Relaxed structures: Pb2Pd3As

One point defect at a time was put into Pb2Pd3As: Pd-on-Pb antisite; As vacancy; Pb-on-Pd antisite. The perfect cell has 24 atoms. Its lattice was held, and the atoms relaxed.

A neutral Pd-on-Pb antisite in Pb2Pd3As (R-3m), 24-atom cell, relaxed in PBE:
{"group": "R3m", "cell": {"a": 11.772, "c": 11.964}, "sites": [["As", "3a", 0, 0, 0.5072], ["As", "9b", 0.1723, 0.3447, 0.8302], ["Pb", "3a", 0, 0, 0.8957], ["Pb", "9b", 0.0056, 0.5028, 0.126], ["Pb", "9b", 0.0278, 0.5139, 0.8634], ["Pd", "3a", 0, 0, 0.1316], ["Pd", "9b", 0.0823, 0.1646, 0.6793], ["Pd", "9b", 0.1664, 0.0832, 0.3389], ["Pd", "18c", 0.0852, 0.4172, 0.6587]]}

A neutral As vacancy in Pb2Pd3As (R-3m), 24-atom cell, relaxed in PBE:
{"group": "R-3m", "cell": {"a": 11.772, "c": 11.964}, "sites": [["As", "9d", 0, 0.5, 0.5], ["Pb", "6c", 0, 0, 0.1301], ["Pb", "18h", 0.0151, 0.5076, 0.1285], ["Pd", "18f", 0, 0.2498, 0], ["Pd", "18h", 0.0831, 0.1663, 0.6717]]}

A neutral Pb-on-Pd antisite in Pb2Pd3As (R-3m), 24-atom cell, relaxed in PBE:
{"group": "C2/m", "cell": {"a": 10.479, "b": 11.772, "c": 7.88, "beta": 100.03}, "sites": [["As", "4g", 0, 0.2474, 0], ["As", "4i", 0.232, 0, 0.5065], ["Pb", "2d", 0, 0.5, 0.5], ["Pb", "4i", 0.1075, 0, 0.8635], ["Pb", "4i", 0.1318, 0.5, 0.8978], ["Pb", "8j", 0.1319, 0.2442, 0.6339], ["Pd", "2c", 0, 0, 0.5], ["Pd", "4e", 0.25, 0.25, 0], ["Pd", "8j", 0.1215, 0.3759, 0.2385], ["Pd", "8j", 0.1286, 0.1278, 0.2521]]}
